Relaxed structures: Y2Sc3N5

In Y2Sc3N5, a fraction x of the Y atoms was replaced by In. Every composition used one cell of 10 atoms with 2 of these sites, and the atoms and the lattice relaxed.

YInSc3N5 (Cm), relaxed in PBEsol (VASP):
{"group": "Cm", "cell": {"a": 10.689, "b": 3.254, "c": 7.963, "beta": 118.99}, "sites": [["In", "2a", 0.097, 0, 0.3962], ["N", "2a", 0.0013, 0.5, 0.4984], ["N", "2a", 0.1044, 0, 0.9085], ["N", "2a", 0.2, 0.5, 0.2853], ["N", "2a", 0.3026, 0, 0.7178], ["N", "2a", 0.3943, 0.5, 0.091], ["Sc", "2a", 0.0005, 0.5, 0.0033], ["Sc", "2a", 0.2044, 0.5, 0.8087], ["Sc", "2a", 0.2961, 0, 0.1915], ["Y", "2a", 0.3993, 0.5, 0.5994]]}

In2Sc3N5 (C2/m), relaxed in PBEsol (VASP):
{"group": "C2/m", "cell": {"a": 10.653, "b": 3.222, "c": 7.834, "beta": 118.96}, "sites": [["In", "4i", 0.0986, 0, 0.3952], ["N", "2d", 0, 0.5, 0.5], ["N", "4i", 0.1056, 0, 0.91], ["N", "4i", 0.2004, 0.5, 0.2904], ["Sc", "2b", 0, 0.5, 0], ["Sc", "4i", 0.2008, 0.5, 0.8015]]}
